Relaxed structures: MgSiO3

Biaxial strain was applied to MgSiO3 in the (001) plane. Positive strain is tensile. Indices refer to the conventional cell of the ordered crystal (C2/m). The atoms and the rest of the lattice relaxed, so that the only stress is the imposed one.

MgSiO3 (C2/m), relaxed in optB88-vdW (SIESTA):
{"group": "C2/m", "cell": {"a": 12.573, "b": 2.933, "c": 5.646, "beta": 100.37}, "sites": [["Mg", "4i", 0.1595, 0.5, 0.3149], ["O", "4i", 0.0199, 0.5, 0.7474], ["O", "4i", 0.1515, 0, 0.0726], ["O", "4i", 0.1686, 0, 0.5827], ["Si", "4i", 0.0936, 0, 0.794]]}

MgSiO3 (C2/m), +0.8% biaxial strain in the (001) plane, relaxed in r2SCAN (VASP):
{"group": "C2/m", "cell": {"a": 12.597, "b": 2.914, "c": 5.578, "beta": 100.46}, "sites": [["Mg", "4i", 0.1602, 0.5, 0.3169], ["O", "4i", 0.022, 0.5, 0.7474], ["O", "4i", 0.1488, 0, 0.0736], ["O", "4i", 0.1685, 0, 0.5856], ["Si", "4i", 0.093, 0, 0.7936]]}

MgSiO3 (C2/m), +0.8% biaxial strain in the (001) plane, relaxed in PBEsol (VASP):
{"group": "C2/m", "cell": {"a": 12.626, "b": 2.926, "c": 5.59, "beta": 100.3}, "sites": [["Mg", "4i", 0.16, 0.5, 0.3168], ["O", "4i", 0.0215, 0.5, 0.747], ["O", "4i", 0.1487, 0, 0.0742], ["O", "4i", 0.1687, 0, 0.5849], ["Si", "4i", 0.0928, 0, 0.7936]]}

MgSiO3 (C2/m), +0.8% biaxial strain in the (001) plane, relaxed in optB88-vdW (SIESTA):
{"group": "C2/m", "cell": {"a": 12.671, "b": 2.957, "c": 5.63, "beta": 100.34}, "sites": [["Mg", "4i", 0.1594, 0.5, 0.3154], ["O", "4i", 0.021, 0.5, 0.7475], ["O", "4i", 0.1508, 0, 0.0736], ["O", "4i", 0.1687, 0, 0.5829], ["Si", "4i", 0.0935, 0, 0.7939]]}

MgSiO3 (C2/m), +1.6% biaxial strain in the (001) plane, relaxed in r2SCAN (VASP):
{"group": "C2/m", "cell": {"a": 12.696, "b": 2.938, "c": 5.562, "beta": 100.4}, "sites": [["Mg", "4i", 0.1604, 0.5, 0.3174], ["O", "4i", 0.0235, 0.5, 0.748], ["O", "4i", 0.1483, 0, 0.0749], ["O", "4i", 0.1686, 0, 0.5857], ["Si", "4i", 0.0932, 0, 0.7937]]}

MgSiO3 (C2/m), +1.6% biaxial strain in the (001) plane, relaxed in PBEsol (VASP):
{"group": "C2/m", "cell": {"a": 12.726, "b": 2.949, "c": 5.574, "beta": 100.24}, "sites": [["Mg", "4i", 0.16, 0.5, 0.3174], ["O", "4i", 0.0229, 0.5, 0.7475], ["O", "4i", 0.1481, 0, 0.0755], ["O", "4i", 0.1689, 0, 0.5852], ["Si", "4i", 0.093, 0, 0.7938]]}

MgSiO3 (C2/m), +1.6% biaxial strain in the (001) plane, relaxed in optB88-vdW (SIESTA):
{"group": "C2/m", "cell": {"a": 12.771, "b": 2.98, "c": 5.615, "beta": 100.28}, "sites": [["Mg", "4i", 0.1594, 0.5, 0.3161], ["O", "4i", 0.0222, 0.5, 0.748], ["O", "4i", 0.1501, 0, 0.075], ["O", "4i", 0.1688, 0, 0.5832], ["Si", "4i", 0.0936, 0, 0.7941]]}

MgSiO3 (C2/m), +2.4% biaxial strain in the (001) plane, relaxed in r2SCAN (VASP):
{"group": "C2/m", "cell": {"a": 12.796, "b": 2.961, "c": 5.546, "beta": 100.32}, "sites": [["Mg", "4i", 0.1607, 0.5, 0.318], ["O", "4i", 0.025, 0.5, 0.7486], ["O", "4i", 0.1478, 0, 0.0762], ["O", "4i", 0.1688, 0, 0.586], ["Si", "4i", 0.0935, 0, 0.794]]}

MgSiO3 (C2/m), +2.4% biaxial strain in the (001) plane, relaxed in PBEsol (VASP):
{"group": "C2/m", "cell": {"a": 12.826, "b": 2.972, "c": 5.558, "beta": 100.17}, "sites": [["Mg", "4i", 0.1602, 0.5, 0.3181], ["O", "4i", 0.0245, 0.5, 0.748], ["O", "4i", 0.1476, 0, 0.077], ["O", "4i", 0.1691, 0, 0.5856], ["Si", "4i", 0.0932, 0, 0.794]]}

MgSiO3 (C2/m), +2.4% biaxial strain in the (001) plane, relaxed in optB88-vdW (SIESTA):
{"group": "C2/m", "cell": {"a": 12.872, "b": 3.004, "c": 5.6, "beta": 100.27}, "sites": [["Mg", "4i", 0.1592, 0.5, 0.3166], ["O", "4i", 0.0235, 0.5, 0.7483], ["O", "4i", 0.1495, 0, 0.0762], ["O", "4i", 0.1689, 0, 0.5835], ["Si", "4i", 0.0938, 0, 0.7941]]}

MgSiO3 (C2/m), +2.4% biaxial strain in the (001) plane, other dimensions held, relaxed in r2SCAN (VASP):
{"group": "C2/m", "cell": {"a": 12.796, "b": 2.961, "c": 5.598, "beta": 100.75}, "sites": [["Mg", "4i", 0.16, 0.5, 0.3176], ["O", "4i", 0.0254, 0.5, 0.7482], ["O", "4i", 0.1478, 0, 0.0757], ["O", "4i", 0.1688, 0, 0.5869], ["Si", "4i", 0.0941, 0, 0.7941]]}

MgSiO3 (C2/m), +2.4% biaxial strain in the (001) plane, other dimensions held, relaxed in PBEsol (VASP):
{"group": "C2/m", "cell": {"a": 12.826, "b": 2.972, "c": 5.612, "beta": 100.58}, "sites": [["Mg", "4i", 0.1597, 0.5, 0.3177], ["O", "4i", 0.0249, 0.5, 0.7478], ["O", "4i", 0.1476, 0, 0.0765], ["O", "4i", 0.1691, 0, 0.5864], ["Si", "4i", 0.0939, 0, 0.7942]]}

MgSiO3 (C2/m), +2.4% biaxial strain in the (001) plane, other dimensions held, relaxed in optB88-vdW (SIESTA):
{"group": "C2/m", "cell": {"a": 12.872, "b": 3.004, "c": 5.65, "beta": 100.61}, "sites": [["Mg", "4i", 0.1586, 0.5, 0.3164], ["O", "4i", 0.0239, 0.5, 0.7479], ["O", "4i", 0.1494, 0, 0.0758], ["O", "4i", 0.1689, 0, 0.5841], ["Si", "4i", 0.0944, 0, 0.7942]]}
